Relaxed structures: PtSi3P2

In PtSi3P2, one Si atom in 24 (site 3 of 6) was replaced by Ga or Sb. All runs used one cell of 48 atoms, in which the atoms and the lattice relaxed.

PtSi3P2 (P1), relaxed in r2SCAN:
48
Lattice="9.7347 0.0012 0.0002 -2.671 -4.8483 -8.0819 -1.2095 5.6145 -8.0814" pbc="T T T"
Si -2.488 0.877 -14.176
Si 2.379 0.877 -14.175
P -1.344 -1.023 -13.517
P 3.524 -1.022 -13.517
Pt 1.003 2.078 -12.589
Pt 5.87 2.078 -12.589
Si 0.017 0.01 -11.998
Si 4.884 0.011 -11.998
P 1.167 -1.791 -11.275
P 6.034 -1.79 -11.275
P -0.536 3.44 -11.275
P 4.331 3.441 -11.275
Si -2.3 2.125 -10.712
Si 2.567 2.126 -10.712
P -1.091 0.359 -10.025
P 3.776 0.359 -10.025
Si 2.016 -0.929 -9.389
Si 6.883 -0.928 -9.389
Si 0.313 4.302 -9.389
Si 5.18 4.303 -9.389
P -1.666 -2.709 -8.724
P 3.201 -2.709 -8.724
P 1.498 2.522 -8.723
P 6.365 2.523 -8.723
Pt -2.671 -4.846 -8.08
Pt 2.197 -4.846 -8.08
Pt 0.494 0.386 -8.08
Pt 5.361 0.386 -8.08
Si -0.326 -1.669 -7.185
Si 4.542 -1.668 -7.185
Si 2.839 3.563 -7.185
Si 7.706 3.564 -7.185
Si 0.771 -3.629 -6.495
Si 5.638 -3.629 -6.495
Si -0.932 1.602 -6.495
Si 3.935 1.602 -6.495
Si 1.886 0.494 -6.094
Si 6.753 0.494 -6.094
P 3.03 -1.405 -5.435
P 7.898 -1.405 -5.435
Pt 0.509 1.694 -4.507
Pt 5.377 1.695 -4.507
Si -0.477 -0.373 -3.916
Si 4.391 -0.373 -3.916
Si 2.074 1.743 -2.631
Si 6.941 1.743 -2.63
P 3.283 -0.024 -1.943
P 8.15 -0.023 -1.943

PtSi3P2 (P1), relaxed in PBEsol:
48
Lattice="9.6797 0.0035 -0.004 -2.6536 -4.8358 -8.0603 -1.1978 5.583 -8.0509" pbc="T T T"
Si -2.476 0.861 -14.133
Si 2.364 0.862 -14.135
P -1.343 -1.039 -13.478
P 3.497 -1.037 -13.48
Pt 1.006 2.067 -12.545
Pt 5.845 2.069 -12.547
Si 0.023 0.001 -11.97
Si 4.863 0.003 -11.972
P 6.017 -1.797 -11.252
P 1.178 -1.799 -11.25
P -0.514 3.409 -11.244
P 4.325 3.411 -11.246
Si -2.284 2.108 -10.676
Si 2.556 2.11 -10.678
P -1.067 0.34 -9.985
P 3.773 0.341 -9.987
Si 2.003 -0.931 -9.358
Si 6.843 -0.929 -9.36
Si 0.311 4.278 -9.352
Si 5.151 4.279 -9.354
P -1.655 -2.716 -8.688
P 3.185 -2.714 -8.69
P 1.493 2.494 -8.684
P 6.333 2.496 -8.686
Pt 2.178 -4.823 -8.075
Pt 7.018 -4.821 -8.077
Pt 0.486 0.386 -8.069
Pt 5.326 0.387 -8.071
Si -0.318 -1.661 -7.159
Si 4.522 -1.659 -7.161
Si 2.83 3.549 -7.155
Si 7.67 3.551 -7.157
Si 0.774 -3.622 -6.476
Si 5.614 -3.62 -6.478
Si -0.918 1.587 -6.471
Si 3.921 1.589 -6.473
Si 1.869 0.488 -6.079
Si 6.709 0.49 -6.081
P 3.002 -1.411 -5.423
P 7.842 -1.41 -5.425
Pt 0.511 1.693 -4.488
Pt 5.351 1.695 -4.49
Si -0.471 -0.374 -3.914
Si 4.369 -0.372 -3.916
Si 2.061 1.735 -2.621
Si 6.901 1.737 -2.623
P 3.279 -0.033 -1.931
P 8.119 -0.031 -1.933

Ga substituting for Si (site 3 of 6) in PtSi3P2 (P1), 1 in 24, relaxed in r2SCAN:
48
Lattice="9.7481 -0.0149 -0.0006 -2.6659 -4.8315 -8.0776 -1.2197 5.6426 -8.1014" pbc="T T T"
Si -2.491 0.918 -14.173
Si 2.369 0.886 -14.181
P -1.341 -0.984 -13.523
P 3.539 -0.997 -13.512
Pt 5.823 2.108 -12.672
Pt 1.015 2.106 -12.607
Si 0.024 0.036 -11.994
Si 4.903 0.045 -11.998
P 1.181 -1.771 -11.295
P 6.048 -1.767 -11.278
P -0.502 3.507 -11.325
P 4.335 3.464 -11.306
Si 2.574 2.149 -10.721
Ga -2.312 2.169 -10.71
P -1.061 0.341 -10.017
P 3.79 0.382 -10.026
Si 2.026 -0.913 -9.404
Si 6.91 -0.917 -9.386
Si 0.312 4.334 -9.421
Si 5.171 4.318 -9.397
P -1.669 -2.7 -8.723
P 3.199 -2.7 -8.738
P 1.491 2.547 -8.739
P 6.317 2.545 -8.68
Pt 2.2 -4.833 -8.082
Pt 0.509 0.391 -8.079
Pt 5.362 0.386 -8.071
Pt -1.218 5.64 -8.102
Si -0.321 -1.658 -7.184
Si 4.534 -1.663 -7.2
Si 2.832 3.585 -7.2
Si 7.7 3.569 -7.198
Si 5.615 -3.638 -6.551
Si 0.782 -3.616 -6.491
Si -0.931 1.624 -6.513
Si 3.94 1.62 -6.502
Si 1.888 0.503 -6.087
Si 6.767 0.49 -6.098
P 3.041 -1.401 -5.438
P 7.905 -1.41 -5.439
Pt 0.506 1.715 -4.517
Pt 5.392 1.698 -4.517
Si -0.455 -0.363 -3.92
Si 4.404 -0.372 -3.914
Si 6.959 1.735 -2.635
Si 2.076 1.754 -2.634
P 3.292 -0.014 -1.944
P 8.162 -0.042 -1.947

Ga substituting for Si (site 3 of 6) in PtSi3P2 (P1), 1 in 24, relaxed in PBEsol:
48
Lattice="9.6829 -0.0121 -0.0045 -2.6462 -4.8212 -8.0643 -1.2067 5.6091 -8.0765" pbc="T T T"
Si 2.352 0.865 -14.154
Si -2.486 0.899 -14.145
P -1.342 -1.001 -13.497
P 3.51 -1.016 -13.484
Pt 1.019 2.092 -12.574
Pt 5.787 2.1 -12.64
Si 0.03 0.024 -11.978
Si 4.876 0.036 -11.981
P 1.19 -1.783 -11.282
P 6.025 -1.775 -11.264
P 4.327 3.433 -11.282
P -0.483 3.469 -11.304
Ga -2.3 2.147 -10.683
Si 2.561 2.13 -10.695
P -1.036 0.318 -9.988
P 3.783 0.361 -9.996
Si 2.009 -0.919 -9.382
Si 6.86 -0.92 -9.365
Si 0.309 4.304 -9.395
Si 5.137 4.295 -9.368
P -1.658 -2.708 -8.696
P 3.179 -2.707 -8.712
P 1.484 2.516 -8.706
P 6.279 2.518 -8.647
Pt 2.179 -4.81 -8.084
Pt 0.504 0.39 -8.074
Pt 5.32 0.384 -8.068
Si -0.315 -1.652 -7.165
Si 4.509 -1.659 -7.182
Si 2.82 3.57 -7.175
Si 7.658 3.557 -7.172
Si 0.784 -3.609 -6.478
Si 5.591 -3.631 -6.539
Si -0.914 1.608 -6.496
Si 3.924 1.606 -6.483
Si 1.87 0.495 -6.075
Si 6.716 0.485 -6.091
P 3.01 -1.409 -5.428
P 7.84 -1.414 -5.435
Pt 0.506 1.715 -4.502
Pt 5.362 1.697 -4.503
Si -0.45 -0.365 -3.924
Si 4.378 -0.372 -3.915
Si 2.059 1.749 -2.627
Si 6.913 1.727 -2.629
P 8.126 -0.052 -1.942
P 3.284 -0.023 -1.934
Pt 9.677 -0.008 -0.024

Sb substituting for Si (site 3 of 6) in PtSi3P2 (P1), 1 in 24, relaxed in r2SCAN:
48
Lattice="9.7951 -0.0077 -0.0082 -2.6762 -4.8594 -8.0968 -1.2151 5.662 -8.1159" pbc="T T T"
Si -2.497 0.903 -14.246
Si 2.394 0.883 -14.236
P -1.338 -1.001 -13.562
P 3.549 -1.018 -13.549
Pt 5.836 2.108 -12.731
Pt 1.035 2.102 -12.643
Si 0.065 0.014 -12.058
Si 4.897 0.023 -12.048
P -0.387 3.605 -11.381
P 1.195 -1.794 -11.311
P 6.079 -1.772 -11.317
P 4.333 3.483 -11.332
Si 2.588 2.147 -10.75
Sb -2.294 2.185 -10.698
P 3.807 0.382 -10.061
P -0.995 0.228 -10.009
Si 2.057 -0.924 -9.421
Si 6.923 -0.946 -9.402
Si 0.358 4.37 -9.411
Si 5.184 4.371 -9.444
P 3.233 -2.712 -8.755
P 1.51 2.552 -8.757
P -1.673 -2.722 -8.742
P 6.267 2.601 -8.575
Pt 2.212 -4.856 -8.106
Pt 0.527 0.375 -8.096
Pt 5.396 0.385 -8.094
Pt -1.218 5.644 -8.132
Si -0.314 -1.679 -7.201
Si 4.573 -1.672 -7.215
Si 2.862 3.599 -7.215
Si 7.764 3.604 -7.173
Si 5.651 -3.664 -6.573
Si 0.781 -3.642 -6.512
Si -0.932 1.617 -6.529
Si 3.959 1.623 -6.506
Si 1.907 0.506 -6.107
Si 6.806 0.5 -6.112
P 3.069 -1.406 -5.463
P 7.949 -1.411 -5.479
Pt 0.509 1.723 -4.532
Pt 5.419 1.698 -4.524
Si -0.482 -0.34 -3.95
Si 4.416 -0.365 -3.929
Si 6.991 1.749 -2.65
Si 2.079 1.762 -2.65
P 3.31 0.005 -1.951
P 8.202 -0.037 -1.966

Sb substituting for Si (site 3 of 6) in PtSi3P2 (P1), 1 in 24, relaxed in PBEsol:
48
Lattice="9.7404 -0.0105 -0.0133 -2.6556 -4.8428 -8.0723 -1.2057 5.6256 -8.0812" pbc="T T T"
Si -2.486 0.888 -14.193
Si 2.378 0.859 -14.19
P -1.338 -1.017 -13.521
P 3.524 -1.038 -13.507
Pt 5.811 2.095 -12.68
Pt 1.04 2.088 -12.596
Si 0.075 0.002 -12.031
Si 4.879 0.013 -12.016
P -0.36 3.575 -11.35
P 1.208 -1.804 -11.282
P 6.064 -1.781 -11.292
P 4.326 3.444 -11.301
Si 2.576 2.123 -10.71
Sb -2.275 2.172 -10.641
P -0.97 0.196 -9.973
P 3.808 0.359 -10.018
Si 6.881 -0.951 -9.369
Si 2.046 -0.929 -9.387
Si 0.353 4.336 -9.367
Si 5.151 4.342 -9.41
P -1.66 -2.726 -8.703
P 3.219 -2.72 -8.72
P 1.505 2.516 -8.713
P 6.22 2.575 -8.52
Pt 2.195 -4.827 -8.102
Pt 0.525 0.375 -8.08
Pt 5.359 0.382 -8.084
Si -0.303 -1.67 -7.171
Si 4.554 -1.667 -7.188
Si 2.853 3.583 -7.182
Si 7.732 3.584 -7.14
Si 5.628 -3.657 -6.556
Si 0.787 -3.633 -6.491
Si -0.918 1.599 -6.506
Si 3.946 1.609 -6.481
Si 1.891 0.499 -6.085
Si 6.762 0.489 -6.097
P 7.894 -1.422 -5.469
P 3.042 -1.414 -5.449
Pt 0.509 1.723 -4.511
Pt 5.394 1.693 -4.505
Si 4.394 -0.368 -3.926
Si -0.478 -0.341 -3.948
Si 6.952 1.737 -2.643
Si 2.063 1.754 -2.639
P 8.173 -0.051 -1.956
P 3.303 -0.005 -1.939
Pt 9.729 -0.018 -0.045
